Relaxed structures: C6H9N3S2

Biaxial strain was applied to C6H9N3S2 in the (001) plane. Positive strain is tensile. The atoms and the rest of the lattice relaxed, so that the only stress is the imposed one.

C6H9N3S2 (P21), relaxed in HSE06+D3(BJ):
{"group": "P2_1", "cell": {"a": 6.051, "b": 7.569, "c": 10.199, "beta": 91.68}, "sites": [["C", "2a", 0.1341, 0.4773, 0.4601], ["C", "2a", 0.3228, 0.5856, 0.6235], ["C", "2a", 0.3744, 0.4633, 0.8511], ["C", "2a", 0.3779, 0.6273, 0.7634], ["C", "2a", 0.4347, 0.6259, 0.5127], ["C", "2a", 0.445, 0.5078, 0.9914], ["H", "2a", 0.0107, 0.4106, 0.3998], ["H", "2a", 0.0424, 0.446, 0.9025], ["H", "2a", 0.0932, 0.3896, 0.7454], ["H", "2a", 0.1637, 0.2524, 0.8742], ["H", "2a", 0.2625, 0.7242, 0.8021], ["H", "2a", 0.3438, 0.5631, 0.3126], ["H", "2a", 0.4126, 0.1957, 0.5011], ["H", "2a", 0.4581, 0.1861, 0.2271], ["H", "2a", 0.4897, 0.3647, 0.8152], ["N", "2a", 0.1346, 0.4921, 0.5887], ["N", "2a", 0.1515, 0.3822, 0.8425], ["N", "2a", 0.312, 0.5566, 0.4106], ["S", "2a", 0.2488, 0.5485, 0.0987], ["S", "2a", 0.282, 0.0166, 0.9792]]}

C6H9N3S2 (P21), -3% biaxial strain in the (001) plane, relaxed in rVV10:
{"group": "P2_1", "cell": {"a": 5.877, "b": 7.19, "c": 10.316, "beta": 92.22}, "sites": [["C", "2a", 0.1179, 0.4842, 0.4477], ["C", "2a", 0.3105, 0.5949, 0.615], ["C", "2a", 0.3573, 0.4591, 0.8409], ["C", "2a", 0.3633, 0.6361, 0.7556], ["C", "2a", 0.4303, 0.4982, 0.9824], ["C", "2a", 0.434, 0.635, 0.5072], ["H", "2a", 0.005, 0.4403, 0.8842], ["H", "2a", 0.0091, 0.9153, 0.6146], ["H", "2a", 0.0668, 0.3802, 0.7297], ["H", "2a", 0.1363, 0.2359, 0.8608], ["H", "2a", 0.2424, 0.7378, 0.794], ["H", "2a", 0.3467, 0.5669, 0.305], ["H", "2a", 0.4036, 0.2037, 0.5031], ["H", "2a", 0.4667, 0.1983, 0.2318], ["H", "2a", 0.4755, 0.3551, 0.8034], ["N", "2a", 0.1124, 0.5002, 0.5761], ["N", "2a", 0.1241, 0.3728, 0.8274], ["N", "2a", 0.309, 0.5645, 0.4024], ["S", "2a", 0.2323, 0.5237, 0.095], ["S", "2a", 0.2866, 0.0132, 0.9881]]}

C6H9N3S2 (P21), -1.5% biaxial strain in the (001) plane, relaxed in rVV10:
{"group": "P2_1", "cell": {"a": 5.968, "b": 7.301, "c": 10.305, "beta": 92.17}, "sites": [["C", "2a", 0.1241, 0.4814, 0.4502], ["C", "2a", 0.3143, 0.5925, 0.6168], ["C", "2a", 0.3637, 0.4605, 0.8438], ["C", "2a", 0.3685, 0.6338, 0.7572], ["C", "2a", 0.4345, 0.6325, 0.5082], ["C", "2a", 0.4364, 0.5012, 0.985], ["H", "2a", 0.0012, 0.9129, 0.6114], ["H", "2a", 0.0181, 0.4422, 0.8899], ["H", "2a", 0.0759, 0.3829, 0.7344], ["H", "2a", 0.146, 0.2402, 0.8652], ["H", "2a", 0.2498, 0.7345, 0.7954], ["H", "2a", 0.3465, 0.5659, 0.3062], ["H", "2a", 0.4068, 0.2018, 0.5031], ["H", "2a", 0.464, 0.1952, 0.2309], ["H", "2a", 0.4796, 0.3575, 0.8066], ["N", "2a", 0.1199, 0.4973, 0.5789], ["N", "2a", 0.1335, 0.3754, 0.8321], ["N", "2a", 0.3109, 0.5618, 0.4038], ["S", "2a", 0.2394, 0.5341, 0.0957], ["S", "2a", 0.2841, 0.012, 0.9851]]}

C6H9N3S2 (P21), +1.5% biaxial strain in the (001) plane, relaxed in rVV10:
{"group": "P2_1", "cell": {"a": 6.15, "b": 7.523, "c": 10.268, "beta": 91.3}, "sites": [["C", "2a", 0.1394, 0.4774, 0.4563], ["C", "2a", 0.3242, 0.5873, 0.6206], ["C", "2a", 0.374, 0.4631, 0.8485], ["C", "2a", 0.3769, 0.6299, 0.7604], ["C", "2a", 0.4377, 0.6279, 0.51], ["C", "2a", 0.4428, 0.5057, 0.9895], ["H", "2a", 0.0181, 0.4099, 0.396], ["H", "2a", 0.0421, 0.4445, 0.9002], ["H", "2a", 0.0937, 0.3872, 0.7427], ["H", "2a", 0.1642, 0.2477, 0.8722], ["H", "2a", 0.2614, 0.7274, 0.7996], ["H", "2a", 0.3498, 0.5648, 0.3086], ["H", "2a", 0.4106, 0.198, 0.5036], ["H", "2a", 0.461, 0.1901, 0.2299], ["H", "2a", 0.4871, 0.3628, 0.8116], ["N", "2a", 0.1373, 0.4926, 0.5854], ["N", "2a", 0.1511, 0.3795, 0.8399], ["N", "2a", 0.3179, 0.5576, 0.4071], ["S", "2a", 0.2463, 0.5499, 0.0972], ["S", "2a", 0.2853, 0.0123, 0.9807]]}

C6H9N3S2 (P21), +3% biaxial strain in the (001) plane, relaxed in rVV10:
{"group": "P2_1", "cell": {"a": 6.242, "b": 7.634, "c": 10.255, "beta": 90.71}, "sites": [["C", "2a", 0.1474, 0.4758, 0.4592], ["C", "2a", 0.329, 0.5852, 0.6223], ["C", "2a", 0.3791, 0.4637, 0.851], ["C", "2a", 0.3809, 0.6277, 0.762], ["C", "2a", 0.4399, 0.6265, 0.5108], ["C", "2a", 0.4452, 0.509, 0.9915], ["H", "2a", 0.0282, 0.4088, 0.3996], ["H", "2a", 0.053, 0.4447, 0.9054], ["H", "2a", 0.1022, 0.3884, 0.747], ["H", "2a", 0.1726, 0.2504, 0.8756], ["H", "2a", 0.2665, 0.7237, 0.8015], ["H", "2a", 0.3524, 0.5649, 0.3096], ["H", "2a", 0.4118, 0.1971, 0.5041], ["H", "2a", 0.4595, 0.1873, 0.2295], ["H", "2a", 0.4909, 0.3649, 0.8139], ["N", "2a", 0.1458, 0.4905, 0.5885], ["N", "2a", 0.1594, 0.3806, 0.844], ["N", "2a", 0.3223, 0.5563, 0.4086], ["S", "2a", 0.2494, 0.5566, 0.0981], ["S", "2a", 0.2872, 0.0135, 0.9787]]}

C6H9N3S2 (P21), +3% biaxial strain in the (001) plane, relaxed in HSE06+D3(BJ):
{"group": "P2_1", "cell": {"a": 6.246, "b": 7.838, "c": 10.154, "beta": 90.52}, "sites": [["C", "2a", 0.1516, 0.4741, 0.4655], ["C", "2a", 0.3337, 0.5808, 0.6267], ["C", "2a", 0.3867, 0.4653, 0.8556], ["C", "2a", 0.3872, 0.6225, 0.7662], ["C", "2a", 0.4392, 0.6224, 0.5137], ["C", "2a", 0.4517, 0.5136, 0.9954], ["H", "2a", 0.0325, 0.4085, 0.407], ["H", "2a", 0.0684, 0.4458, 0.9127], ["H", "2a", 0.1136, 0.3921, 0.7537], ["H", "2a", 0.1854, 0.2587, 0.8807], ["H", "2a", 0.274, 0.7154, 0.8059], ["H", "2a", 0.3486, 0.5632, 0.3139], ["H", "2a", 0.4156, 0.1928, 0.5029], ["H", "2a", 0.4548, 0.1806, 0.227], ["H", "2a", 0.4994, 0.871, 0.1802], ["N", "2a", 0.1535, 0.4878, 0.5948], ["N", "2a", 0.172, 0.3844, 0.8501], ["N", "2a", 0.3211, 0.5538, 0.413], ["S", "2a", 0.2561, 0.5627, 0.0998], ["S", "2a", 0.2844, 0.0201, 0.9756]]}

C6H9N3S2 (P21), +3% biaxial strain in the (001) plane, other dimensions held, relaxed in rVV10:
{"group": "P2_1", "cell": {"a": 6.241, "b": 7.634, "c": 10.289, "beta": 92.39}, "sites": [["C", "2a", 0.1434, 0.475, 0.4581], ["C", "2a", 0.3276, 0.5849, 0.6229], ["C", "2a", 0.3794, 0.464, 0.8518], ["C", "2a", 0.3814, 0.6276, 0.7628], ["C", "2a", 0.4371, 0.6255, 0.5129], ["C", "2a", 0.4503, 0.5089, 0.9923], ["H", "2a", 0.023, 0.4079, 0.3975], ["H", "2a", 0.0542, 0.4476, 0.9036], ["H", "2a", 0.099, 0.3905, 0.7459], ["H", "2a", 0.1707, 0.2524, 0.8747], ["H", "2a", 0.2684, 0.7244, 0.8006], ["H", "2a", 0.3484, 0.5628, 0.3116], ["H", "2a", 0.4145, 0.1958, 0.5002], ["H", "2a", 0.4584, 0.1865, 0.2269], ["H", "2a", 0.4891, 0.3641, 0.8158], ["N", "2a", 0.1435, 0.4903, 0.5871], ["N", "2a", 0.1582, 0.3828, 0.8431], ["N", "2a", 0.3178, 0.5551, 0.4096], ["S", "2a", 0.258, 0.5564, 0.0976], ["S", "2a", 0.2806, 0.0131, 0.9772]]}
